Monoclinic HfZrI8 from first principles

HfZrI8 was derived from HfCl4 (P2/c) by replacing 50% of the Hf by Zr in an ordered pattern, then replacing Cl by I.

How was it computed?
We optimised the atoms and lattice with plane-wave PBE+D3(BJ) in our DFT code, keeping the symmetry. We then ran the hybrid HSE06@PBE (GPAW) on the result. For comparison we relaxed it with the machine-learned potential PET-MAD-S 1.6+D3(BJ).

Computing times, on virtual CPUs of a shared Intel Xeon (Granite Rapids) server
Method | k-points | One run
PBE+D3(BJ) (our DFT code) | 4×3×4 | 5.1 min on 1 CPU
rSCAN (Quantum ESPRESSO) | 4×3×4 | not given
HSE06@PBE (GPAW) | 2×2×2 | not given
PET-MAD-S 1.6+D3(BJ) | n/a | under 1 s on 1 CPU
One run is the wall time to compute the 10-atom cell from scratch, at fixed geometry with those k-points, plus any analysis of its bands, orbitals and charges, which differs between methods.

Spin-orbit coupling is left out of the properties listed below, though the crystal holds I. The formation energy's elemental references include the I2 molecule.

Where are the atoms?
The crystal is monoclinic (P2). Its primitive cell in POSCAR format:
HfZrI8
1.0
7.1636 0 -0.0265
0 8.349 0
-2.1881 0 6.6569
I Zr Hf
8 1 1
Direct
0.2623 0.3844 0.5063
0.7377 0.3844 0.9937
0.245 0.1322 0.0127
0.755 0.1322 0.4873
0.7584 0.8688 0.9873
0.2416 0.8688 0.5127
0.2616 0.6137 0.0087
0.7384 0.6137 0.4913
0.5 0.6577 0.75
0.5 0.3441 0.25

What is known of its stability?
At 0 K, PBE+D3(BJ) finds no imaginary vibration at the zone centre.

What does the calculation predict?
Property | Method and value
Band gap (eV) | PBE+D3(BJ) gives 1.75, HSE06@PBE gives 2.88
Formation energy (eV/atom) | PBE+D3(BJ) gives −1.249, PET-MAD-S 1.6+D3(BJ) gives −1.353
Volume per atom (Å³) | PBE+D3(BJ) gives 39.77, PET-MAD-S 1.6+D3(BJ) gives 40.12
Mean static permittivity | PBE+D3(BJ) gives 8.3

In PBE+D3(BJ) the gap is indirect; the valence edge is mainly I p; the conduction edge is mainly Zr d. Local-orbital LDA in the program SIESTA disagrees on the volume per atom, giving 36.54 Å³.